Relaxed structures: ZrN

The amount of C in ZrN was varied, by putting it in place of one N atom in cells of 32, 16 and 8 atoms. In each cell the atoms and the lattice relaxed.

C substituting for N in ZrN (Fm-3m), 6.25% C, relaxed in r2SCAN (VASP):
{"group": "Im-3m", "cell": {"a": 9.191}, "sites": [["C", "2a", 0, 0, 0], ["N", "6b", 0, 0, 0.5], ["N", "24h", 0, 0.2507, 0.2507], ["Zr", "8c", 0.25, 0.25, 0.25], ["Zr", "12d", 0, 0.25, 0.5], ["Zr", "12e", 0, 0, 0.2481]]}

C substituting for N in ZrN (Fm-3m), 6.25% C, relaxed in PBEsol (VASP):
{"group": "Im-3m", "cell": {"a": 9.124}, "sites": [["C", "2a", 0, 0, 0], ["N", "6b", 0, 0, 0.5], ["N", "24h", 0, 0.2505, 0.2505], ["Zr", "8c", 0.25, 0.25, 0.25], ["Zr", "12d", 0, 0.25, 0.5], ["Zr", "12e", 0, 0, 0.2488]]}

C substituting for N in ZrN (Fm-3m), 12.5% C, relaxed in r2SCAN (VASP):
{"group": "Fm-3m", "cell": {"a": 9.209}, "sites": [["C", "4a", 0, 0, 0], ["N", "4b", 0, 0, 0.5], ["N", "24d", 0, 0.25, 0.25], ["Zr", "8c", 0.25, 0.25, 0.25], ["Zr", "24e", 0, 0, 0.2473]]}

C substituting for N in ZrN (Fm-3m), 12.5% C, relaxed in PBEsol (VASP):
{"group": "Fm-3m", "cell": {"a": 9.141}, "sites": [["C", "4a", 0, 0, 0], ["N", "4b", 0, 0, 0.5], ["N", "24d", 0, 0.25, 0.25], ["Zr", "8c", 0.25, 0.25, 0.25], ["Zr", "24e", 0, 0, 0.2482]]}

C substituting for N in ZrN (Fm-3m), 25% C, relaxed in r2SCAN (VASP):
{"group": "Pm-3m", "cell": {"a": 4.618}, "sites": [["C", "1a", 0, 0, 0], ["N", "3c", 0, 0.5, 0.5], ["Zr", "1b", 0.5, 0.5, 0.5], ["Zr", "3d", 0, 0, 0.5]]}

C substituting for N in ZrN (Fm-3m), 25% C, relaxed in PBEsol (VASP):
{"group": "Pm-3m", "cell": {"a": 4.584}, "sites": [["C", "1a", 0, 0, 0], ["N", "3c", 0, 0.5, 0.5], ["Zr", "1b", 0.5, 0.5, 0.5], ["Zr", "3d", 0, 0, 0.5]]}

C substituting for N in ZrN (Fm-3m), 25% C, relaxed in LDA (ABINIT):
{"group": "Pm-3m", "cell": {"a": 4.556}, "sites": [["C", "1a", 0, 0, 0], ["N", "3c", 0, 0.5, 0.5], ["Zr", "1b", 0.5, 0.5, 0.5], ["Zr", "3d", 0, 0, 0.5]]}
